Computed properties of Ga3Al4P6N (R3m)

Ga3Al4P6N was derived from Ga3Al4P6As (R3m; itself made from AlP by substitution) by replacing As by N.

We optimised the atoms and lattice with plane-wave r2SCAN in VASP, keeping the symmetry. We then ran the hybrid HSE06 (VASP) on the result. For comparison we relaxed it with PBEsol (Quantum ESPRESSO) and the machine-learned potential PET-MAD-S 1.6.

Computing times, on virtual CPUs of a shared Intel Xeon server
Method | k-points | One run
r2SCAN (VASP) | 10×10×10 | not given
PBEsol (Quantum ESPRESSO) | 10×10×10 | 10 min on 16 CPUs
HSE06 (VASP) | 5×5×5 | not given
PET-MAD-S 1.6 | n/a | under 1 s on 1 CPU
One run is the wall time to compute the 14-atom cell from scratch, at fixed geometry with those k-points, plus any analysis of its bands, orbitals and charges, which differs between methods.

The formation energy's elemental references include orthorhombic P.

The crystal is trigonal (R3m). Its primitive cell in extended XYZ format, in Å:
14
Lattice="-1.8911 -3.2755 0 3.7823 0 0 -1.8911 1.0918 21.6097" pbc="T T T"
Al 0 0 0.205
Al 0 0 9.051
Al 0 -2.184 12.249
Al 0 0 18.619
P 0 -2.184 1.021
P 0 0 6.693
P 0 -2.184 9.886
P -1.891 -1.092 13.076
P 0 0 16.259
P 0 -2.184 19.451
Ga 0 -2.184 3.375
Ga 1.891 -1.092 5.852
Ga -1.891 -1.092 15.43
N 1.891 -1.092 3.894

Al has 4 P at 2.33 to 2.36 Å.

At 0 K, PET-MAD-S 1.6 finds no imaginary vibration in a supercell of 56 atoms.

Property | Method and value
Band gap (eV) | r2SCAN gives 0.20, HSE06 gives 0.66, PBEsol gives 0.00
Formation energy (eV/atom) | r2SCAN gives −0.547, PET-MAD-S 1.6 gives −0.546
Volume per atom (Å³) | r2SCAN gives 19.12, PBEsol gives 19.03, PET-MAD-S 1.6 gives 19.09
Bulk modulus (GPa) | PET-MAD-S 1.6 gives 87

The r2SCAN gap is so narrow that the bands may be crossed or inverted.